Relaxed structures: IrO2

In IrO2, one Ir atom in 8 was replaced by Ti, Zn or Pt. All runs used one cell of 24 atoms, in which the atoms and the lattice relaxed.

Ti substituting for Ir in IrO2 (P42/mnm), 1 in 8, relaxed in r2SCAN:
{"group": "Immm", "cell": {"a": 6.365, "b": 6.383, "c": 12.538}, "sites": [["Ir", "2c", 0, 0, 0.5], ["Ir", "4i", 0, 0, 0.2487], ["Ir", "4j", 0, 0.5, 0.1253], ["Ir", "4j", 0, 0.5, 0.3755], ["O", "4e", 0.1925, 0.5, 0.5], ["O", "4f", 0.1922, 0.5, 0], ["O", "8l", 0, 0.192, 0.1218], ["O", "8l", 0, 0.193, 0.3752], ["O", "8m", 0.1925, 0.5, 0.2501], ["Ti", "2a", 0, 0, 0]]}

Ti substituting for Ir in IrO2 (P42/mnm), 1 in 8, relaxed in PBEsol:
{"group": "Immm", "cell": {"a": 6.345, "b": 6.361, "c": 12.506}, "sites": [["Ir", "2c", 0, 0, 0.5], ["Ir", "4i", 0, 0, 0.2487], ["Ir", "4j", 0, 0.5, 0.1254], ["Ir", "4j", 0, 0.5, 0.3755], ["O", "4e", 0.192, 0.5, 0.5], ["O", "4f", 0.1919, 0.5, 0], ["O", "8l", 0, 0.1923, 0.122], ["O", "8l", 0, 0.1928, 0.3751], ["O", "8m", 0.1923, 0.5, 0.2501], ["Ti", "2a", 0, 0, 0]]}

Ti substituting for Ir in IrO2 (P42/mnm), 1 in 8, relaxed in HSE06:
{"group": "Immm", "cell": {"a": 6.328, "b": 6.374, "c": 12.438}, "sites": [["Ir", "2c", 0, 0, 0.5], ["Ir", "4i", 0, 0, 0.2491], ["Ir", "4j", 0, 0.5, 0.1253], ["Ir", "4j", 0, 0.5, 0.3753], ["O", "4e", 0.1925, 0.5, 0.5], ["O", "4f", 0.1928, 0.5, 0], ["O", "8l", 0, 0.1913, 0.122], ["O", "8l", 0, 0.1939, 0.3755], ["O", "8m", 0.1936, 0.5, 0.2499], ["Ti", "2a", 0, 0, 0]]}

Zn substituting for Ir in IrO2 (P42/mnm), 1 in 8, relaxed in r2SCAN:
{"group": "Immm", "cell": {"a": 6.331, "b": 6.372, "c": 12.617}, "sites": [["Ir", "2c", 0, 0, 0.5], ["Ir", "4i", 0, 0, 0.2489], ["Ir", "4j", 0, 0.5, 0.1225], ["Ir", "4j", 0, 0.5, 0.3731], ["O", "4g", 0, 0.3132, 0], ["O", "4h", 0, 0.3095, 0.5], ["O", "8l", 0, 0.3085, 0.2493], ["O", "8m", 0.193, 0, 0.3749], ["O", "8m", 0.1958, 0, 0.1285], ["Zn", "2a", 0, 0, 0]]}

Zn substituting for Ir in IrO2 (P42/mnm), 1 in 8, relaxed in PBEsol:
{"group": "Immm", "cell": {"a": 6.313, "b": 6.35, "c": 12.598}, "sites": [["Ir", "2c", 0, 0, 0.5], ["Ir", "4i", 0, 0, 0.2491], ["Ir", "4j", 0, 0.5, 0.1226], ["Ir", "4j", 0, 0.5, 0.3731], ["O", "4g", 0, 0.3136, 0], ["O", "4h", 0, 0.3098, 0.5], ["O", "8l", 0, 0.3088, 0.2493], ["O", "8m", 0.1926, 0, 0.375], ["O", "8m", 0.1953, 0, 0.1286], ["Zn", "2a", 0, 0, 0]]}

Zn substituting for Ir in IrO2 (P42/mnm), 1 in 8, relaxed in HSE06:
{"group": "Immm", "cell": {"a": 6.287, "b": 6.385, "c": 12.523}, "sites": [["Ir", "2c", 0, 0, 0.5], ["Ir", "4i", 0, 0, 0.2492], ["Ir", "4j", 0, 0.5, 0.1225], ["Ir", "4j", 0, 0.5, 0.3727], ["O", "4g", 0, 0.3147, 0], ["O", "4h", 0, 0.3098, 0.5], ["O", "8l", 0, 0.3087, 0.2493], ["O", "8m", 0.1945, 0, 0.3752], ["O", "8m", 0.1983, 0, 0.1292], ["Zn", "2a", 0, 0, 0]]}

Pt substituting for Ir in IrO2 (P42/mnm), 1 in 8, relaxed in r2SCAN:
{"group": "Immm", "cell": {"a": 6.356, "b": 6.358, "c": 12.647}, "sites": [["Ir", "2c", 0, 0, 0.5], ["Ir", "4i", 0, 0, 0.2507], ["Ir", "4j", 0, 0.5, 0.1259], ["Ir", "4j", 0, 0.5, 0.3756], ["O", "4g", 0, 0.3117, 0], ["O", "4h", 0, 0.3082, 0.5], ["O", "8l", 0, 0.3081, 0.2507], ["O", "8m", 0.192, 0, 0.375], ["O", "8m", 0.1921, 0, 0.1261], ["Pt", "2a", 0, 0, 0]]}

Pt substituting for Ir in IrO2 (P42/mnm), 1 in 8, relaxed in PBEsol:
{"group": "Immm", "cell": {"a": 6.333, "b": 6.337, "c": 12.615}, "sites": [["Ir", "2c", 0, 0, 0.5], ["Ir", "4i", 0, 0, 0.2507], ["Ir", "4j", 0, 0.5, 0.1259], ["Ir", "4j", 0, 0.5, 0.3755], ["O", "4g", 0, 0.3121, 0], ["O", "4h", 0, 0.3083, 0.5], ["O", "8l", 0, 0.3083, 0.2506], ["O", "8m", 0.1918, 0, 0.375], ["O", "8m", 0.1922, 0, 0.1263], ["Pt", "2a", 0, 0, 0]]}

Pt substituting for Ir in IrO2 (P42/mnm), 1 in 8, relaxed in HSE06:
{"group": "Immm", "cell": {"a": 6.329, "b": 6.339, "c": 12.536}, "sites": [["Ir", "2c", 0, 0, 0.5], ["Ir", "4i", 0, 0, 0.2508], ["Ir", "4j", 0, 0.5, 0.1244], ["Ir", "4j", 0, 0.5, 0.3741], ["O", "4e", 0.1892, 0.5, 0.5], ["O", "4f", 0.1925, 0.5, 0], ["O", "8l", 0, 0.1914, 0.1258], ["O", "8l", 0, 0.1932, 0.3752], ["O", "8m", 0.1928, 0.5, 0.2491], ["Pt", "2a", 0, 0, 0]]}
